Relaxed structures: TiCu4

Films of TiCu4 with (001) faces were cut to different thicknesses. Each has the bulk's composition, and bare surfaces. The in-plane lattice was held at the bulk's, and all atoms relaxed.

TiCu4 (Pnma), relaxed in r2SCAN+rVV10:
{"group": "Pnma", "cell": {"a": 4.459, "b": 4.281, "c": 12.778}, "sites": [["Cu", "4c", 0.1528, 0.25, 0.7005], ["Cu", "4c", 0.16, 0.25, 0.4971], ["Cu", "4c", 0.1748, 0.25, 0.2979], ["Cu", "4c", 0.1815, 0.25, 0.1049], ["Ti", "4c", 0.1533, 0.25, 0.9031]]}

The (001) surface of TiCu4 (Pnma), 6.4 Å film, relaxed in r2SCAN:
10
Lattice="4.4749 0 0 0 4.2986 0 0 0 18.1524" pbc="T T F"
Cu 0.755 1.075 6.535
Cu 3.893 3.224 6.551
Cu 3.025 1.075 7.627
Ti 1.603 3.224 7.878
Cu 0.682 1.075 9.036
Cu 3.793 3.224 9.116
Ti 2.872 1.075 10.274
Cu 1.45 3.224 10.526
Cu 0.582 1.075 11.602
Cu 3.72 3.224 11.617

The (001) surface of TiCu4 (Pnma), 6.4 Å film, relaxed in PBEsol:
10
Lattice="4.4525 0 0 0 4.2786 0 0 0 18.1524" pbc="T T F"
Cu 0.749 1.07 6.549
Cu 3.859 3.209 6.56
Cu 3.005 1.07 7.646
Ti 1.587 3.209 7.876
Cu 0.684 1.07 9.04
Cu 3.768 3.209 9.112
Ti 2.865 1.07 10.276
Cu 1.447 3.209 10.507
Cu 0.594 1.07 11.592
Cu 3.703 3.209 11.603

The (001) surface of TiCu4 (Pnma), 6.4 Å film, relaxed in r2SCAN+rVV10:
10
Lattice="4.4586 0 0 0 4.2808 0 0 0 18.1524" pbc="T T F"
Cu 0.756 1.07 6.536
Cu 3.872 3.211 6.551
Cu 3.017 1.07 7.633
Ti 1.594 3.211 7.879
Cu 0.681 1.07 9.037
Cu 3.777 3.211 9.115
Ti 2.865 1.07 10.274
Cu 1.441 3.211 10.519
Cu 0.587 1.07 11.602
Cu 3.703 3.211 11.616

The (001) surface of TiCu4 (Pnma), 12.8 Å film, relaxed in r2SCAN:
20
Lattice="4.4749 0 0 0 4.2986 0 0 0 24.5363" pbc="T T F"
Cu 0.744 1.075 6.539
Cu 3.858 3.224 6.531
Cu 3.025 1.075 7.622
Ti 1.574 3.224 7.845
Cu 0.688 1.075 9.047
Cu 3.763 3.224 9.115
Ti 2.912 1.075 10.294
Cu 1.436 3.224 10.402
Cu 0.677 1.075 11.642
Cu 3.697 3.224 11.662
Cu 2.915 1.075 12.894
Cu 1.46 3.224 12.874
Cu 3.674 3.224 14.134
Ti 0.674 1.075 14.242
Cu 1.526 3.224 15.421
Cu 2.925 1.075 15.489
Ti 3.811 3.224 16.691
Cu 0.788 1.075 16.914
Cu 2.981 1.075 17.997
Cu 1.62 3.224 18.005

The (001) surface of TiCu4 (Pnma), 12.8 Å film, relaxed in PBEsol:
20
Lattice="4.4525 0 0 0 4.2786 0 0 0 24.5363" pbc="T T F"
Cu 0.741 1.07 6.565
Cu 3.826 3.209 6.555
Cu 3.007 1.07 7.651
Ti 1.561 3.209 7.859
Cu 0.69 1.07 9.062
Cu 3.741 3.209 9.126
Ti 2.903 1.07 10.305
Cu 1.434 3.209 10.405
Cu 0.68 1.07 11.644
Cu 3.679 3.209 11.661
Cu 2.906 1.07 12.893
Cu 1.453 3.209 12.875
Cu 3.66 3.209 14.131
Ti 0.677 1.07 14.231
Cu 1.515 3.209 15.41
Cu 2.916 1.07 15.474
Ti 3.787 3.209 16.677
Cu 0.781 1.07 16.886
Cu 2.967 1.07 17.971
Cu 1.599 3.209 17.982

The (001) surface of TiCu4 (Pnma), 12.8 Å film, relaxed in r2SCAN+rVV10:
20
Lattice="4.4586 0 0 0 4.2808 0 0 0 24.5363" pbc="T T F"
Cu 0.746 1.07 6.549
Cu 3.838 3.211 6.541
Cu 3.019 1.07 7.638
Ti 1.566 3.211 7.856
Cu 0.686 1.07 9.056
Cu 3.748 3.211 9.124
Ti 2.902 1.07 10.301
Cu 1.429 3.211 10.408
Cu 0.675 1.07 11.643
Cu 3.684 3.211 11.665
Cu 2.905 1.07 12.893
Cu 1.454 3.211 12.872
Cu 3.658 3.211 14.128
Ti 0.673 1.07 14.235
Cu 1.519 3.211 15.412
Cu 2.915 1.07 15.48
Ti 3.796 3.211 16.68
Cu 0.789 1.07 16.898
Cu 2.975 1.07 17.987
Cu 1.608 3.211 17.995

The (001) surface of TiCu4 (Pnma), 19.2 Å film, relaxed in r2SCAN:
30
Lattice="4.4749 0 0 0 4.2986 0 0 0 30.9203" pbc="T T F"
Cu 0.73 1.075 6.531
Cu 3.843 3.224 6.52
Cu 3.013 1.075 7.612
Ti 1.561 3.224 7.834
Cu 0.679 1.075 9.035
Cu 3.752 3.224 9.1
Ti 2.905 1.075 10.285
Cu 1.427 3.224 10.389
Cu 0.675 1.075 11.626
Cu 3.69 3.224 11.644
Cu 2.916 1.075 12.888
Cu 1.449 3.224 12.865
Cu 3.662 3.224 14.114
Ti 0.684 1.075 14.223
Cu 1.523 3.224 15.418
Cu 2.952 1.075 15.502
Ti 3.791 3.224 16.698
Cu 0.813 1.075 16.806
Cu 1.559 3.224 18.033
Cu 3.026 1.075 18.056
Cu 0.785 1.075 19.277
Cu 3.8 3.224 19.294
Cu 3.048 1.075 20.532
Ti 1.57 3.224 20.635
Cu 0.723 1.075 21.82
Cu 3.796 3.224 21.885
Ti 2.914 1.075 23.086
Cu 1.462 3.224 23.308
Cu 0.632 1.075 24.4
Cu 3.745 3.224 24.389

The (001) surface of TiCu4 (Pnma), 19.2 Å film, relaxed in PBEsol:
30
Lattice="4.4525 0 0 0 4.2786 0 0 0 30.9203" pbc="T T F"
Cu 0.733 1.07 6.57
Cu 3.816 3.209 6.557
Cu 2.999 1.07 7.654
Ti 1.552 3.209 7.862
Cu 0.685 1.07 9.065
Cu 3.734 3.209 9.126
Ti 2.899 1.07 10.309
Cu 1.429 3.209 10.406
Cu 0.679 1.07 11.642
Cu 3.675 3.209 11.657
Cu 2.908 1.07 12.899
Cu 1.444 3.209 12.879
Cu 3.65 3.209 14.124
Ti 0.686 1.07 14.226
Cu 1.511 3.209 15.421
Cu 2.942 1.07 15.499
Ti 3.767 3.209 16.694
Cu 0.803 1.07 16.797
Cu 3.008 1.07 18.041
Cu 1.545 3.209 18.022
Cu 0.777 1.07 19.263
Cu 3.773 3.209 19.278
Cu 3.023 1.07 20.514
Ti 1.553 3.209 20.611
Cu 0.719 1.07 21.795
Cu 3.767 3.209 21.856
Ti 2.901 1.07 23.058
Cu 1.453 3.209 23.266
Cu 0.637 1.07 24.363
Cu 3.72 3.209 24.35

The (001) surface of TiCu4 (Pnma), 19.2 Å film, relaxed in r2SCAN+rVV10:
30
Lattice="4.4586 0 0 0 4.2808 0 0 0 30.9203" pbc="T T F"
Cu 3.816 3.211 6.54
Cu 0.726 1.07 6.553
Cu 3 1.07 7.64
Ti 1.547 3.211 7.856
Cu 0.672 1.07 9.056
Cu 3.731 3.211 9.119
Ti 2.89 1.07 10.303
Cu 1.415 3.211 10.405
Cu 0.668 1.07 11.639
Cu 3.673 3.211 11.656
Cu 2.903 1.07 12.897
Cu 1.442 3.211 12.872
Cu 3.647 3.211 14.118
Ti 0.681 1.07 14.227
Cu 1.517 3.211 15.418
Cu 2.941 1.07 15.502
Ti 3.778 3.211 16.694
Cu 0.812 1.07 16.802
Cu 3.017 1.07 18.048
Cu 1.556 3.211 18.023
Cu 0.786 1.07 19.264
Cu 3.79 3.211 19.281
Cu 3.044 1.07 20.516
Ti 1.568 3.211 20.617
Cu 0.728 1.07 21.801
Cu 3.787 3.211 21.865
Ti 2.912 1.07 23.065
Cu 1.459 3.211 23.281
Cu 0.642 1.07 24.38
Cu 3.733 3.211 24.368
